Trigonal SrTiBr6 from first principles

SrTiBr6 was modelled from SrTiF6 (R-3m) by replacing F by Br.

Method
The geometry is from r2SCAN (our DFT code, 500 eV cutoff) under symmetry constraints. Single-point runs followed with the hybrid HSE06 (Quantum ESPRESSO). Values from PBEsol (our DFT code) follow a separate relaxation.

Computing times, on virtual CPUs of a shared AMD EPYC server
Method | k-points | One run
r2SCAN (our DFT code) | 5×5×5 | 43 s on 1 CPU
PBEsol (our DFT code) | 5×5×5 | 28 s on 1 CPU
r2SCAN (our DFT code, second run) | 5×5×5 | 31 s on 1 CPU
HSE06 (Quantum ESPRESSO) | 3×3×3 | not given
DD-RSH-CAM (our DFT code) | 3×3×3 | 88 s on 1 CPU
One run is the wall time to compute the 8-atom cell from scratch, at fixed geometry with those k-points, plus any analysis of its bands, orbitals and charges, which differs between methods. One run of DD-RSH-CAM (our DFT code) leaves out the run for its permittivity.

The cell's proportions changed by 64% as it relaxed. The formation energy's elemental references include the Br2 molecule.

Structure
The crystal is trigonal (R-3m). Its primitive cell in fractional coordinates:
a, b, c = 7.548, 7.548, 7.548 Å; α, β, γ = 109.63°, 109.63°, 109.63°
Br 0.7913 0.5025 0.7913
Br 0.2087 0.4975 0.2087
Br 0.7913 0.7913 0.5025
Br 0.2087 0.2087 0.4975
Br 0.5025 0.7913 0.7913
Br 0.4975 0.2087 0.2087
Ti 0.5 0.5 0.5
Sr 0 0 0

Properties
Property | r2SCAN | HSE06 | PBEsol
Band gap (eV) | 1.74 | 2.60 | 1.46
Formation energy (eV/atom) | −1.807 | n/a | −1.631
Volume per atom (Å³) | 41.14 | n/a | 40.98
Mean static permittivity | 6.0 | n/a | 6.2
Harmonic-mean electron mass (m_e) | 2.904 | n/a | 2.455
Harmonic-mean hole mass (m_e) | 3.19 | n/a | n/a

In r2SCAN the gap is indirect; the valence edge is mainly Br p; the conduction edge is mainly Ti d. The hybrid DD-RSH-CAM in our DFT code disagrees on the band gap, giving 4.52 eV. WC in the program Quantum ESPRESSO disagrees on the volume per atom, giving 45.42 Å³.

Stability
At 0 K, r2SCAN finds a vibration that is very soft or unstable.